Relaxed structures: YRuPO

In YRuPO, every Ru atom was replaced by Ti, Rh or Ir. Each began in the structure of YRuPO, and the atoms and the lattice relaxed within its symmetry.

YRuPO (P4/nmm), relaxed in rSCAN (VASP):
{"group": "P4/nmm", "origin": 2, "cell": {"a": 3.963, "c": 7.918}, "sites": [["O", "2b", 0.25, 0.75, 0.5], ["P", "2c", 0.25, 0.25, 0.1494], ["Ru", "2a", 0.25, 0.75, 0], ["Y", "2c", 0.25, 0.25, 0.6338]]}

YTiPO (P4/nmm), relaxed in PBEsol (our DFT code):
{"group": "P4/nmm", "origin": 2, "cell": {"a": 3.942, "c": 8.33}, "sites": [["O", "2b", 0.25, 0.75, 0.5], ["P", "2c", 0.25, 0.25, 0.1727], ["Ti", "2a", 0.25, 0.75, 0], ["Y", "2c", 0.25, 0.25, 0.6267]]}

YTiPO (P4/nmm), relaxed in rSCAN (VASP):
{"group": "P4/nmm", "origin": 2, "cell": {"a": 3.972, "c": 8.445}, "sites": [["O", "2b", 0.25, 0.75, 0.5], ["P", "2c", 0.25, 0.25, 0.1702], ["Ti", "2a", 0.25, 0.75, 0], ["Y", "2c", 0.25, 0.25, 0.6251]]}

YRhPO (P4/nmm), relaxed in rSCAN (VASP):
{"group": "P4/nmm", "origin": 2, "cell": {"a": 3.931, "c": 8.027}, "sites": [["O", "2b", 0.25, 0.75, 0.5], ["P", "2c", 0.25, 0.25, 0.1576], ["Rh", "2a", 0.25, 0.75, 0], ["Y", "2c", 0.25, 0.25, 0.6343]]}

YIrPO (P4/nmm), relaxed in PBEsol (our DFT code):
{"group": "P4/nmm", "origin": 2, "cell": {"a": 3.917, "c": 7.923}, "sites": [["Ir", "2a", 0.25, 0.75, 0], ["O", "2b", 0.25, 0.75, 0.5], ["P", "2c", 0.25, 0.25, 0.165], ["Y", "2c", 0.25, 0.25, 0.6351]]}

YIrPO (P4/nmm), relaxed in rSCAN (VASP):
{"group": "P4/nmm", "origin": 2, "cell": {"a": 3.938, "c": 8.043}, "sites": [["Ir", "2a", 0.25, 0.75, 0], ["O", "2b", 0.25, 0.75, 0.5], ["P", "2c", 0.25, 0.25, 0.162], ["Y", "2c", 0.25, 0.25, 0.6337]]}

YTiPO (P4/nmm), held on the lattice of YRuPO, relaxed in r2SCAN (our DFT code):
{"group": "P4/nmm", "origin": 2, "cell": {"a": 3.964, "c": 7.936}, "sites": [["O", "2b", 0.25, 0.75, 0.5], ["P", "2c", 0.25, 0.25, 0.1756], ["Ti", "2a", 0.25, 0.75, 0], ["Y", "2c", 0.25, 0.25, 0.6276]]}

YTiPO (P4/nmm), held on the lattice of YRuPO, relaxed in PBEsol (our DFT code):
{"group": "P4/nmm", "origin": 2, "cell": {"a": 3.946, "c": 7.795}, "sites": [["O", "2b", 0.25, 0.75, 0.5], ["P", "2c", 0.25, 0.25, 0.1781], ["Ti", "2a", 0.25, 0.75, 0], ["Y", "2c", 0.25, 0.25, 0.6289]]}

YTiPO (P4/nmm), held on the lattice of YRuPO, relaxed in rSCAN (VASP):
{"group": "P4/nmm", "origin": 2, "cell": {"a": 3.963, "c": 7.918}, "sites": [["O", "2b", 0.25, 0.75, 0.5], ["P", "2c", 0.25, 0.25, 0.1758], ["Ti", "2a", 0.25, 0.75, 0], ["Y", "2c", 0.25, 0.25, 0.6277]]}
